Relaxed structures: YSc2N3

Films of YSc2N3 with (100) faces were cut to different thicknesses. Each has the bulk's composition, and bare surfaces. Indices refer to the conventional cell of the ordered crystal (Cmcm). On the hexagonal axes of the simpler crystal in which Sc and Y aren't told apart, (100) is of the type {11-20}. The in-plane lattice was held at the bulk's, and all atoms relaxed.

The (100) surface of YSc2N3 (Cmcm), 5.7 Å film, relaxed in HSE06:
12
Lattice="6.5659 0 0 0 4.6499 0 0 0 16.9833" pbc="T T F"
Sc 2.292 2.006 6.609
N 4.274 2.006 6.563
N 2.292 4.331 6.563
Sc 4.274 4.331 6.609
N 1.256 2.006 8.492
Y 5.416 2.006 8.492
Y 1.15 4.331 8.492
N 5.31 4.331 8.492
Sc 2.292 2.006 10.374
N 4.274 2.006 10.42
N 2.292 4.331 10.42
Sc 4.274 4.331 10.374

The (100) surface of YSc2N3 (Cmcm), 5.7 Å film, relaxed in PBEsol:
12
Lattice="6.5377 0 0 0 4.6286 0 0 0 16.9833" pbc="T T F"
Sc 2.272 1.996 6.61
N 4.255 1.996 6.571
N 2.283 4.311 6.571
Sc 4.266 4.311 6.61
N 1.254 1.996 8.492
Y 5.394 1.996 8.492
Y 1.144 4.311 8.492
N 5.284 4.311 8.492
Sc 2.272 1.996 10.373
N 4.255 1.996 10.412
N 2.283 4.311 10.412
Sc 4.266 4.311 10.373

The (100) surface of YSc2N3 (Cmcm), 5.7 Å film, relaxed in r2SCAN:
12
Lattice="6.5769 0 0 0 4.6645 0 0 0 16.9833" pbc="T T F"
Sc 2.291 2.012 6.599
N 4.279 2.012 6.559
N 2.298 4.344 6.559
Sc 4.286 4.344 6.599
N 1.264 2.012 8.492
Y 5.426 2.012 8.492
Y 1.151 4.344 8.492
N 5.313 4.344 8.492
Sc 2.291 2.012 10.385
N 4.279 2.012 10.424
N 2.298 4.344 10.424
Sc 4.286 4.344 10.385

The (100) surface of YSc2N3 (Cmcm), 5.7 Å film, relaxed in r2SCAN+D3(BJ):
12
Lattice="6.5538 0 0 0 4.6505 0 0 0 16.9833" pbc="T T F"
Sc 2.279 2.006 6.594
N 4.268 2.006 6.554
N 2.286 4.331 6.554
Sc 4.275 4.331 6.594
N 1.262 2.006 8.492
Y 5.405 2.006 8.492
Y 1.149 4.331 8.492
N 5.292 4.331 8.492
Sc 2.279 2.006 10.389
N 4.268 2.006 10.429
N 2.286 4.331 10.429
Sc 4.275 4.331 10.389

The (100) surface of YSc2N3 (Cmcm), 11.4 Å film, relaxed in HSE06:
24
Lattice="6.5659 0 0 0 4.6499 0 0 0 22.6728" pbc="T T F"
Sc 2.286 2.006 6.598
N 4.272 2.006 6.557
N 2.294 4.331 6.557
Sc 4.28 4.331 6.598
N 1.236 2.006 8.464
Y 5.415 2.006 8.476
Y 1.151 4.331 8.476
N 5.33 4.331 8.464
Sc 2.219 2.006 10.431
Sc 4.347 4.331 10.431
N 4.327 2.006 10.487
N 2.239 4.331 10.487
N 1.044 2.006 12.186
Sc 5.502 2.006 12.242
Sc 1.064 4.331 12.242
N 5.521 4.331 12.186
Y 2.132 2.006 14.196
N 4.519 2.006 14.209
N 2.047 4.331 14.209
Y 4.434 4.331 14.196
N 0.989 2.006 16.116
Sc 5.569 2.006 16.075
Sc 0.997 4.331 16.075
N 5.577 4.331 16.116

The (100) surface of YSc2N3 (Cmcm), 11.4 Å film, relaxed in PBEsol:
24
Lattice="6.5377 0 0 0 4.6286 0 0 0 22.6728" pbc="T T F"
Sc 2.266 1.996 6.611
N 4.253 1.996 6.578
N 2.284 4.311 6.578
Sc 4.272 4.311 6.611
N 1.233 1.996 8.476
Y 5.394 1.996 8.491
Y 1.144 4.311 8.491
N 5.305 4.311 8.476
Sc 2.209 1.996 10.434
Sc 4.329 4.311 10.434
N 4.309 1.996 10.49
N 2.228 4.311 10.49
N 1.04 1.996 12.183
Sc 5.477 1.996 12.239
Sc 1.06 4.311 12.239
N 5.497 4.311 12.183
Y 2.125 1.996 14.182
N 4.502 1.996 14.197
N 2.036 4.311 14.197
Y 4.413 4.311 14.182
N 0.985 1.996 16.095
Sc 5.535 1.996 16.062
Sc 1.003 4.311 16.062
N 5.553 4.311 16.095

The (100) surface of YSc2N3 (Cmcm), 11.4 Å film, relaxed in r2SCAN:
24
Lattice="6.5769 0 0 0 4.6645 0 0 0 22.6728" pbc="T T F"
N 4.278 2.012 6.548
N 2.299 4.344 6.548
Sc 2.285 2.012 6.582
Sc 4.292 4.344 6.582
N 1.242 2.012 8.459
Y 5.425 2.012 8.471
Y 1.152 4.344 8.471
N 5.335 4.344 8.459
Sc 2.222 2.012 10.429
Sc 4.354 4.344 10.429
N 4.334 2.012 10.486
N 2.243 4.344 10.486
N 1.046 2.012 12.187
Sc 5.511 2.012 12.243
Sc 1.066 4.344 12.243
N 5.531 4.344 12.187
Y 2.137 2.012 14.201
N 4.53 2.012 14.214
N 2.046 4.344 14.214
Y 4.44 4.344 14.201
N 0.989 2.012 16.125
Sc 5.573 2.012 16.091
Sc 1.004 4.344 16.091
N 5.588 4.344 16.125

The (100) surface of YSc2N3 (Cmcm), 11.4 Å film, relaxed in r2SCAN+D3(BJ):
24
Lattice="6.5538 0 0 0 4.6505 0 0 0 22.6728" pbc="T T F"
N 4.267 2.006 6.55
N 2.287 4.331 6.55
Sc 2.273 2.006 6.585
Sc 4.281 4.331 6.585
N 1.239 2.006 8.464
Y 5.405 2.006 8.476
Y 1.148 4.331 8.476
N 5.315 4.331 8.464
Sc 2.214 2.006 10.431
Sc 4.34 4.331 10.431
N 4.32 2.006 10.487
N 2.234 4.331 10.487
N 1.043 2.006 12.186
Sc 5.491 2.006 12.242
Sc 1.063 4.331 12.242
N 5.511 4.331 12.186
Y 2.128 2.006 14.196
N 4.516 2.006 14.209
N 2.038 4.331 14.209
Y 4.425 4.331 14.196
N 0.99 2.006 16.123
Sc 5.55 2.006 16.088
Sc 1.004 4.331 16.088
N 5.564 4.331 16.123

The (100) surface of YSc2N3 (Cmcm), 17.1 Å film, relaxed in HSE06:
36
Lattice="6.5659 0 0 0 4.6499 0 0 0 28.3623" pbc="T T F"
N 4.272 2.006 6.544
N 2.294 4.331 6.544
Sc 2.286 2.006 6.585
Sc 4.28 4.331 6.585
N 1.237 2.006 8.452
Y 5.415 2.006 8.463
Y 1.151 4.331 8.463
N 5.329 4.331 8.452
Sc 2.219 2.006 10.418
Sc 4.347 4.331 10.418
N 4.327 2.006 10.472
N 2.239 4.331 10.472
N 1.045 2.006 12.178
Sc 5.496 2.006 12.23
Sc 1.069 4.331 12.23
N 5.521 4.331 12.178
Y 2.132 2.006 14.181
N 4.5 2.006 14.181
N 2.066 4.331 14.181
Y 4.434 4.331 14.181
Sc 5.496 2.006 16.132
Sc 1.069 4.331 16.132
N 1.045 2.006 16.185
N 5.521 4.331 16.185
Sc 2.219 2.006 17.944
N 4.327 2.006 17.89
N 2.239 4.331 17.89
Sc 4.347 4.331 17.944
N 1.237 2.006 19.911
Y 5.415 2.006 19.899
Y 1.151 4.331 19.899
N 5.329 4.331 19.911
Sc 2.286 2.006 21.777
N 4.272 2.006 21.818
N 2.294 4.331 21.818
Sc 4.28 4.331 21.777

The (100) surface of YSc2N3 (Cmcm), 17.1 Å film, relaxed in PBEsol:
36
Lattice="6.5377 0 0 0 4.6286 0 0 0 28.3623" pbc="T T F"
Sc 2.266 1.996 6.611
N 4.253 1.996 6.578
N 2.284 4.311 6.578
Sc 4.271 4.311 6.611
N 1.233 1.996 8.477
Y 5.394 1.996 8.49
Y 1.144 4.311 8.49
N 5.305 4.311 8.477
Sc 2.209 1.996 10.434
Sc 4.329 4.311 10.434
N 4.308 1.996 10.488
N 2.229 4.311 10.488
N 1.041 1.996 12.188
Sc 5.473 1.996 12.24
Sc 1.065 4.311 12.24
N 5.497 4.311 12.188
Y 2.125 1.996 14.181
N 4.481 1.996 14.181
N 2.057 4.311 14.181
Y 4.413 4.311 14.181
Sc 5.473 1.996 16.122
Sc 1.065 4.311 16.122
N 1.041 1.996 16.175
N 5.497 4.311 16.175
Sc 2.209 1.996 17.928
N 4.308 1.996 17.874
N 2.229 4.311 17.874
Sc 4.329 4.311 17.928
N 1.233 1.996 19.886
Y 5.394 1.996 19.872
Y 1.144 4.311 19.872
N 5.305 4.311 19.886
Sc 2.266 1.996 21.752
N 4.253 1.996 21.784
N 2.284 4.311 21.784
Sc 4.271 4.311 21.752

The (100) surface of YSc2N3 (Cmcm), 17.1 Å film, relaxed in r2SCAN:
36
Lattice="6.5769 0 0 0 4.6645 0 0 0 28.3623" pbc="T T F"
N 4.278 2.012 6.53
N 2.299 4.344 6.53
Sc 2.285 2.012 6.564
Sc 4.292 4.344 6.564
N 1.242 2.012 8.441
N 5.335 4.344 8.441
Y 5.425 2.012 8.453
Y 1.152 4.344 8.453
Sc 2.222 2.012 10.412
Sc 4.354 4.344 10.412
N 4.333 2.012 10.466
N 2.243 4.344 10.466
N 1.046 2.012 12.173
Sc 5.506 2.012 12.227
Sc 1.071 4.344 12.227
N 5.531 4.344 12.173
Y 2.136 2.012 14.181
N 4.509 2.012 14.181
N 2.068 4.344 14.181
Y 4.441 4.344 14.181
Sc 5.506 2.012 16.136
Sc 1.071 4.344 16.136
N 1.046 2.012 16.189
N 5.531 4.344 16.189
N 4.333 2.012 17.896
N 2.243 4.344 17.896
Sc 2.222 2.012 17.951
Sc 4.354 4.344 17.951
N 1.242 2.012 19.921
Y 5.425 2.012 19.909
Y 1.152 4.344 19.909
N 5.335 4.344 19.921
Sc 2.285 2.012 21.798
N 4.278 2.012 21.832
N 2.299 4.344 21.832
Sc 4.292 4.344 21.798

The (100) surface of YSc2N3 (Cmcm), 17.1 Å film, relaxed in r2SCAN+D3(BJ):
36
Lattice="6.5538 0 0 0 4.6505 0 0 0 28.3623" pbc="T T F"
N 4.266 2.006 6.541
N 2.287 4.331 6.541
Sc 2.273 2.006 6.576
Sc 4.281 4.331 6.576
N 1.239 2.006 8.456
Y 5.405 2.006 8.468
Y 1.148 4.331 8.468
N 5.314 4.331 8.456
Sc 2.214 2.006 10.422
Sc 4.34 4.331 10.422
N 4.319 2.006 10.477
N 2.235 4.331 10.477
N 1.043 2.006 12.18
Sc 5.486 2.006 12.233
Sc 1.068 4.331 12.233
N 5.511 4.331 12.18
Y 2.129 2.006 14.181
N 4.493 2.006 14.181
N 2.061 4.331 14.181
Y 4.425 4.331 14.181
Sc 5.486 2.006 16.129
Sc 1.068 4.331 16.129
N 1.043 2.006 16.182
N 5.511 4.331 16.182
Sc 2.214 2.006 17.94
N 4.319 2.006 17.886
N 2.235 4.331 17.886
Sc 4.34 4.331 17.94
N 1.239 2.006 19.907
Y 5.405 2.006 19.895
Y 1.148 4.331 19.895
N 5.314 4.331 19.907
Sc 2.273 2.006 21.786
N 4.266 2.006 21.821
N 2.287 4.331 21.821
Sc 4.281 4.331 21.786
